Relaxed structures: CuSbS2

Biaxial strain was applied to CuSbS2 in the (001) plane. Positive strain is tensile. The atoms and the rest of the lattice relaxed, so that the only stress is the imposed one.

CuSbS2 (Pnma), -0.8% biaxial strain in the (001) plane, relaxed in PBE (VASP):
{"group": "Pnma", "cell": {"a": 6.085, "b": 3.803, "c": 14.587}, "sites": [["Cu", "4c", 0.2478, 0.25, 0.1721], ["S", "4c", 0.1287, 0.75, 0.8219], ["S", "4c", 0.129, 0.25, 0.5963], ["Sb", "4c", 0.2294, 0.25, 0.9369]]}

CuSbS2 (Pnma), +0.8% biaxial strain in the (001) plane, relaxed in PBE (VASP):
{"group": "Pnma", "cell": {"a": 6.183, "b": 3.864, "c": 14.387}, "sites": [["Cu", "4c", 0.2465, 0.25, 0.1714], ["S", "4c", 0.1259, 0.75, 0.8228], ["S", "4c", 0.127, 0.25, 0.5978], ["Sb", "4c", 0.2333, 0.25, 0.9373]]}

CuSbS2 (Pnma), +1.6% biaxial strain in the (001) plane, relaxed in PBE (VASP):
{"group": "Pnma", "cell": {"a": 6.232, "b": 3.895, "c": 14.287}, "sites": [["Cu", "4c", 0.2462, 0.25, 0.171], ["S", "4c", 0.1242, 0.75, 0.8233], ["S", "4c", 0.1258, 0.25, 0.5985], ["Sb", "4c", 0.2351, 0.25, 0.9375]]}

CuSbS2 (Pnma), +1.6% biaxial strain in the (001) plane, other dimensions held, relaxed in PBE (VASP):
{"group": "Pnma", "cell": {"a": 6.232, "b": 3.895, "c": 14.486}, "sites": [["Cu", "4c", 0.2442, 0.25, 0.1712], ["S", "4c", 0.1271, 0.75, 0.8225], ["S", "4c", 0.1289, 0.25, 0.5989], ["Sb", "4c", 0.2382, 0.25, 0.9352]]}
